Crystal record: B4P2AsSb (Cm)

B4P2AsSb was built from Ga4P2AsSb (Cm; itself made from Ga2PAs by substitution) by replacing Ga by B.

The DFT code relaxed the cell in PBEsol, with the DFT code's soft PAW datasets, plane waves to 420 eV, Gaussian smearing of 0.02 eV. That geometry also served for the hybrid HSE06. A copy was also relaxed with the machine-learned potential PET-MAD-S 1.6.

Computing times, on virtual CPUs of a shared Intel Xeon (Granite Rapids) server
Method | k-points | One run
PBEsol | 8×8×4 | 73 s on 1 CPU
r2SCAN | 8×8×4 | 57 s on 1 CPU
HSE06 | 4×4×2 | 71 s on 1 CPU
PET-MAD-S 1.6 | n/a | under 1 s on 1 CPU
One run is the wall time to compute the 8-atom cell from scratch, at fixed geometry with those k-points, plus any analysis of its bands, orbitals and charges, which differs between methods.

The HSE06 k-mesh misses a band edge, which was reached by a step of 0.09 eV along the PBEsol bands. The formation energy's elemental references include orthorhombic P.

Band gap (eV): PBEsol gives 0.51, HSE06 gives 1.20
Formation energy (eV/atom): PBEsol gives −0.043, PET-MAD-S 1.6 gives −0.098
Volume per atom (Å³): PBEsol gives 13.52, PET-MAD-S 1.6 gives 13.65
Bulk modulus (GPa): PBEsol gives 141, PET-MAD-S 1.6 gives 141

In PBEsol the gap is indirect; the valence edge is mainly B p.

At 0 K, PBEsol finds no imaginary vibration at the zone centre.

Monoclinic, Cm (No. 8), with a = 11.178 Å, b = 3.364 Å, c = 5.839 Å, β = 100.0°
P 2a (0.5621, 0, 0.183), 2a (0.0665, 0, 0.693)
B 2a (0.0018, 0, 0.001), 2a (0.7374, 0, 0.228), 2a (0.5163, 0, 0.505), 2a (0.2429, 0, 0.764)
As 2a (0.8108, 0, 0.938)
Sb 2a (0.3123, 0, 0.437)